Relaxed structures: Nb2MoRu

In Nb2MoRu, every Nb atom was replaced by Ti or V. Each began in the structure of Nb2MoRu, and the atoms and the lattice relaxed within its symmetry.

Nb2MoRu (Fm-3m), relaxed in mBEEF (VASP):
{"group": "Fm-3m", "cell": {"a": 6.335}, "sites": [["Mo", "4a", 0, 0, 0], ["Nb", "8c", 0.25, 0.25, 0.25], ["Ru", "4b", 0, 0, 0.5]]}

Nb2MoRu (Fm-3m), relaxed in rSCAN (VASP):
{"group": "Fm-3m", "cell": {"a": 6.371}, "sites": [["Mo", "4a", 0, 0, 0], ["Nb", "8c", 0.25, 0.25, 0.25], ["Ru", "4b", 0, 0, 0.5]]}

Nb2MoRu (Fm-3m), relaxed in WC (SIESTA):
{"group": "Fm-3m", "cell": {"a": 6.349}, "sites": [["Mo", "4a", 0, 0, 0], ["Nb", "8c", 0.25, 0.25, 0.25], ["Ru", "4b", 0, 0, 0.5]]}

Ti2MoRu (Fm-3m), relaxed in PBEsol (VASP):
{"group": "Fm-3m", "cell": {"a": 6.164}, "sites": [["Mo", "4a", 0, 0, 0], ["Ru", "4b", 0, 0, 0.5], ["Ti", "8c", 0.25, 0.25, 0.25]]}

Ti2MoRu (Fm-3m), relaxed in LDA (GPAW):
{"group": "Fm-3m", "cell": {"a": 6.109}, "sites": [["Mo", "4a", 0, 0, 0], ["Ru", "4b", 0, 0, 0.5], ["Ti", "8c", 0.25, 0.25, 0.25]]}

Ti2MoRu (Fm-3m), relaxed in mBEEF (VASP):
{"group": "Fm-3m", "cell": {"a": 6.192}, "sites": [["Mo", "4a", 0, 0, 0], ["Ru", "4b", 0, 0, 0.5], ["Ti", "8c", 0.25, 0.25, 0.25]]}

Ti2MoRu (Fm-3m), relaxed in rSCAN (VASP):
{"group": "Fm-3m", "cell": {"a": 6.208}, "sites": [["Mo", "4a", 0, 0, 0], ["Ru", "4b", 0, 0, 0.5], ["Ti", "8c", 0.25, 0.25, 0.25]]}

Ti2MoRu (Fm-3m), relaxed in HSE06 (VASP):
{"group": "Fm-3m", "cell": {"a": 6.178}, "sites": [["Mo", "4a", 0, 0, 0], ["Ru", "4b", 0, 0, 0.5], ["Ti", "8c", 0.25, 0.25, 0.25]]}

Ti2MoRu (Fm-3m), relaxed in WC (SIESTA):
{"group": "Fm-3m", "cell": {"a": 6.188}, "sites": [["Mo", "4a", 0, 0, 0], ["Ru", "4b", 0, 0, 0.5], ["Ti", "8c", 0.25, 0.25, 0.25]]}

V2MoRu (Fm-3m), relaxed in r2SCAN (VASP):
{"group": "Fm-3m", "cell": {"a": 6.045}, "sites": [["Mo", "4a", 0, 0, 0], ["Ru", "4b", 0, 0, 0.5], ["V", "8c", 0.25, 0.25, 0.25]]}

V2MoRu (Fm-3m), relaxed in PBEsol (VASP):
{"group": "Fm-3m", "cell": {"a": 6.002}, "sites": [["Mo", "4a", 0, 0, 0], ["Ru", "4b", 0, 0, 0.5], ["V", "8c", 0.25, 0.25, 0.25]]}

V2MoRu (Fm-3m), relaxed in LDA (GPAW):
{"group": "Fm-3m", "cell": {"a": 5.954}, "sites": [["Mo", "4a", 0, 0, 0], ["Ru", "4b", 0, 0, 0.5], ["V", "8c", 0.25, 0.25, 0.25]]}

V2MoRu (Fm-3m), relaxed in mBEEF (VASP):
{"group": "Fm-3m", "cell": {"a": 6.018}, "sites": [["Mo", "4a", 0, 0, 0], ["Ru", "4b", 0, 0, 0.5], ["V", "8c", 0.25, 0.25, 0.25]]}

V2MoRu (Fm-3m), relaxed in rSCAN (VASP):
{"group": "Fm-3m", "cell": {"a": 6.036}, "sites": [["Mo", "4a", 0, 0, 0], ["Ru", "4b", 0, 0, 0.5], ["V", "8c", 0.25, 0.25, 0.25]]}

V2MoRu (Fm-3m), held on the lattice of Nb2MoRu, relaxed in r2SCAN (VASP):
{"group": "Fm-3m", "cell": {"a": 6.376}, "sites": [["Mo", "4a", 0, 0, 0], ["Ru", "4b", 0, 0, 0.5], ["V", "8c", 0.25, 0.25, 0.25]]}

V2MoRu (Fm-3m), held on the lattice of Nb2MoRu, relaxed in PBEsol (VASP):
{"group": "Fm-3m", "cell": {"a": 6.327}, "sites": [["Mo", "4a", 0, 0, 0], ["Ru", "4b", 0, 0, 0.5], ["V", "8c", 0.25, 0.25, 0.25]]}

V2MoRu (Fm-3m), held on the lattice of Nb2MoRu, relaxed in LDA (GPAW):
{"group": "Fm-3m", "cell": {"a": 6.277}, "sites": [["Mo", "4a", 0, 0, 0], ["Ru", "4b", 0, 0, 0.5], ["V", "8c", 0.25, 0.25, 0.25]]}

V2MoRu (Fm-3m), held on the lattice of Nb2MoRu, relaxed in mBEEF (VASP):
{"group": "Fm-3m", "cell": {"a": 6.335}, "sites": [["Mo", "4a", 0, 0, 0], ["Ru", "4b", 0, 0, 0.5], ["V", "8c", 0.25, 0.25, 0.25]]}

V2MoRu (Fm-3m), held on the lattice of Nb2MoRu, relaxed in rSCAN (VASP):
{"group": "Fm-3m", "cell": {"a": 6.371}, "sites": [["Mo", "4a", 0, 0, 0], ["Ru", "4b", 0, 0, 0.5], ["V", "8c", 0.25, 0.25, 0.25]]}

V2MoRu (Fm-3m), held on the lattice of Nb2MoRu, relaxed in WC (SIESTA):
{"group": "Fm-3m", "cell": {"a": 6.349}, "sites": [["Mo", "4a", 0, 0, 0], ["Ru", "4b", 0, 0, 0.5], ["V", "8c", 0.25, 0.25, 0.25]]}
